Relaxed structures: Ag3Cu2

Films of Ag3Cu2 with (110) faces were cut to different thicknesses. Each has the bulk's composition, and bare surfaces. Indices refer to the conventional cell of the ordered crystal (P4mm). On the tetragonal axes of the simpler crystal in which Cu and Ag aren't told apart, (110) is of the type {100}. The in-plane lattice was held at the bulk's, and all atoms relaxed.

The (110) surface of Ag3Cu2 (P4mm), 4.0 Å film, relaxed in r2SCAN:
20
Lattice="18.2277 0 0 0 4.0543 0 0 0 15.0215" pbc="T T F"
Cu 1.441 0 6.201
Ag 4.407 0 6.344
Ag 8.077 0 6.506
Ag 12.358 0 6.536
Ag 16.585 0 6.471
Ag 10.228 2.027 6.549
Ag 14.479 2.027 6.538
Cu 0.173 2.027 6.707
Cu 2.694 2.027 6.701
Cu 6.176 2.027 6.765
Cu 0.173 0 8.315
Cu 2.694 0 8.321
Cu 6.176 0 8.256
Ag 10.228 0 8.472
Ag 14.479 0 8.484
Ag 8.077 2.027 8.515
Ag 12.358 2.027 8.485
Ag 16.585 2.027 8.551
Ag 4.407 2.027 8.677
Cu 1.441 2.027 8.821

The (110) surface of Ag3Cu2 (P4mm), 4.0 Å film, relaxed in PBEsol:
20
Lattice="18.0545 0 0 0 4.0168 0 0 0 15.0215" pbc="T T F"
Cu 1.411 0 6.21
Ag 4.385 0 6.385
Ag 8.031 0 6.515
Ag 12.238 0 6.546
Ag 16.397 0 6.481
Ag 14.328 2.008 6.547
Ag 10.138 2.008 6.555
Cu 0.139 2.008 6.703
Cu 2.667 2.008 6.698
Cu 6.156 2.008 6.749
Cu 0.139 0 8.318
Cu 2.667 0 8.323
Cu 6.156 0 8.273
Ag 10.138 0 8.467
Ag 14.328 0 8.475
Ag 8.031 2.008 8.506
Ag 12.238 2.008 8.476
Ag 16.397 2.008 8.541
Ag 4.385 2.008 8.637
Cu 1.411 2.008 8.812

The (110) surface of Ag3Cu2 (P4mm), 6.1 Å film, relaxed in r2SCAN:
30
Lattice="18.2277 0 0 0 4.0543 0 0 0 17.0431" pbc="T T F"
Ag 4.576 0 6.457
Ag 8.059 0 6.493
Ag 12.291 0 6.523
Ag 16.546 0 6.455
Cu 2.767 2.027 6.533
Ag 10.184 2.027 6.489
Ag 14.405 2.027 6.514
Cu 1.397 0 6.555
Cu 0.054 2.027 6.564
Cu 6.338 2.027 6.72
Cu 2.828 0 8.522
Cu 6.329 0 8.522
Ag 10.207 0 8.522
Ag 14.409 0 8.522
Cu 18.207 0 8.522
Cu 1.42 2.027 8.522
Ag 4.499 2.027 8.522
Ag 8.203 2.027 8.522
Ag 12.289 2.027 8.522
Ag 16.457 2.027 8.522
Cu 6.338 2.027 10.323
Cu 1.397 0 10.488
Ag 8.059 0 10.55
Ag 12.291 0 10.52
Cu 0.054 2.027 10.479
Cu 2.767 2.027 10.51
Ag 14.405 2.027 10.529
Ag 4.576 0 10.586
Ag 16.546 0 10.588
Ag 10.184 2.027 10.554

The (110) surface of Ag3Cu2 (P4mm), 6.1 Å film, relaxed in PBEsol:
30
Lattice="18.0545 0 0 0 4.0168 0 0 0 17.0431" pbc="T T F"
Ag 4.547 0 6.48
Ag 8.014 0 6.516
Ag 12.174 0 6.544
Ag 16.348 0 6.481
Cu 2.758 2.008 6.548
Ag 10.103 2.008 6.513
Ag 14.25 2.008 6.531
Cu 1.378 0 6.567
Cu 0.021 2.008 6.579
Cu 6.297 2.008 6.713
Cu 2.815 0 8.522
Cu 6.289 0 8.522
Ag 10.12 0 8.522
Ag 14.254 0 8.522
Cu 18.007 0 8.522
Cu 1.4 2.008 8.522
Ag 4.481 2.008 8.522
Ag 8.138 2.008 8.522
Ag 12.172 2.008 8.522
Ag 16.27 2.008 8.522
Cu 6.297 2.008 10.33
Cu 1.378 0 10.476
Ag 8.014 0 10.527
Ag 12.174 0 10.499
Cu 0.021 2.008 10.465
Cu 2.758 2.008 10.495
Ag 10.103 2.008 10.531
Ag 14.25 2.008 10.512
Ag 4.547 0 10.564
Ag 16.348 0 10.562

The (110) surface of Ag3Cu2 (P4mm), 8.1 Å film, relaxed in r2SCAN:
40
Lattice="18.2277 0 0 0 4.0543 0 0 0 19.0646" pbc="T T F"
Ag 16.512 0 6.421
Ag 14.39 2.027 6.437
Cu 1.373 0 6.549
Ag 4.572 0 6.464
Ag 8.107 0 6.496
Ag 12.307 0 6.459
Ag 10.221 2.027 6.481
Cu 0.038 2.027 6.646
Cu 2.744 2.027 6.639
Cu 6.362 2.027 6.711
Cu 2.832 0 8.455
Cu 6.37 0 8.5
Ag 10.265 0 8.488
Ag 14.364 0 8.469
Cu 18.144 0 8.493
Ag 4.57 2.027 8.545
Ag 8.197 2.027 8.539
Ag 12.321 2.027 8.484
Ag 16.385 2.027 8.496
Cu 1.391 2.027 8.637
Cu 1.391 0 10.428
Ag 4.57 0 10.52
Ag 8.197 0 10.525
Ag 12.321 0 10.58
Ag 16.385 0 10.568
Cu 2.832 2.027 10.609
Cu 6.37 2.027 10.565
Ag 10.265 2.027 10.577
Ag 14.364 2.027 10.596
Cu 18.144 2.027 10.571
Cu 0.038 0 12.418
Cu 2.744 0 12.425
Cu 6.362 0 12.353
Cu 1.373 2.027 12.516
Ag 10.221 0 12.584
Ag 14.39 0 12.628
Ag 4.572 2.027 12.601
Ag 8.107 2.027 12.568
Ag 12.307 2.027 12.606
Ag 16.512 2.027 12.643

The (110) surface of Ag3Cu2 (P4mm), 8.1 Å film, relaxed in PBEsol:
40
Lattice="18.0545 0 0 0 4.0168 0 0 0 19.0646" pbc="T T F"
Ag 4.553 0 6.492
Ag 8.062 0 6.519
Ag 12.18 0 6.488
Ag 16.311 0 6.462
Ag 10.132 2.008 6.507
Ag 14.229 2.008 6.469
Cu 1.357 0 6.59
Cu 0 2.008 6.667
Cu 2.746 2.008 6.66
Cu 6.327 2.008 6.709
Cu 2.831 0 8.48
Cu 6.337 0 8.507
Ag 10.17 0 8.499
Ag 14.202 0 8.482
Cu 17.941 0 8.515
Ag 8.138 2.008 8.544
Ag 12.193 2.008 8.496
Ag 16.193 2.008 8.508
Cu 1.374 2.008 8.635
Ag 4.56 2.008 8.551
Cu 1.374 0 10.429
Ag 4.56 0 10.514
Ag 8.138 0 10.52
Cu 17.941 2.008 10.55
Ag 12.193 0 10.569
Ag 16.193 0 10.557
Cu 2.831 2.008 10.585
Cu 6.337 2.008 10.558
Ag 10.17 2.008 10.566
Ag 14.202 2.008 10.583
Cu 0 0 12.398
Cu 2.746 0 12.405
Cu 6.327 0 12.356
Cu 1.357 2.008 12.474
Ag 8.062 2.008 12.545
Ag 10.132 0 12.557
Ag 14.229 0 12.596
Ag 4.553 2.008 12.572
Ag 12.18 2.008 12.577
Ag 16.311 2.008 12.603
